Mg6ZnCdO8 (Cm)

This crystal was derived from Mg3ZnO4 (Pm; itself made from MgO by substitution) by replacing 50% of the Zn by Cd in an ordered pattern.

How was it computed?
PBEsol: plane-wave DFT (VASP), gave the structure
HSE06@PBE: hybrid DFT (GPAW), at the PBEsol geometry
MACE-MPA-0: machine-learned potential, relaxed for itself

Computing times, on virtual CPUs of a shared server
Method | k-points | One run
PBEsol (VASP) | 5×5×5 | not given
HSE06@PBE (GPAW) | 3×3×3 | 8.5 min on 6 CPUs
MACE-MPA-0 | n/a | under 1 s on 1 CPU
One run is the wall time to compute the 16-atom cell from scratch, at fixed geometry with those k-points, plus any analysis of its bands, orbitals and charges, which differs between methods.

What does the calculation predict?
Method | Band gap (eV) | Formation energy (eV/atom) | Volume per atom (Å³) | Bulk modulus (GPa)
PBEsol | 2.07 | −2.333 | 12.37 | n/a
HSE06@PBE | 3.76 | n/a | n/a | n/a
MACE-MPA-0 | n/a | −2.399 | 12.69 | 111

In PBEsol the gap is direct in this ordered cell; the valence edge is mainly O p.

What is known of its stability?
At 0 K, MACE-MPA-0 finds no imaginary vibration at the zone centre. Its PBEsol energy of mixing from Mg3ZnO4 and Mg3CdO4 in the Pm structure is +4 meV/atom.

Where are the atoms?
The crystal is monoclinic (Cm). Its primitive cell in extended XYZ format, in Å:
16
Lattice="5.1953 3.3169 0.0072 -5.1953 3.3169 -0.0072 0.008 -3.3169 5.7444" pbc="T T T"
O 2.983 1.658 4.805
O -2.074 1.658 4.776
O 0.655 1.658 1.104
O 0.49 4.975 0.98
O -2.04 3.292 1.904
O 3.155 3.342 1.911
O 0.59 0.109 3.748
O 0.59 3.208 3.748
Mg 2.628 1.658 0.979
Mg -2.699 1.658 0.965
Mg -0.053 3.293 1.903
Mg -0.053 0.024 1.903
Mg 2.565 0.004 3.816
Mg -2.631 -0.004 3.809
Cd -0.029 -1.658 4.817
Zn -0.046 1.658 4.791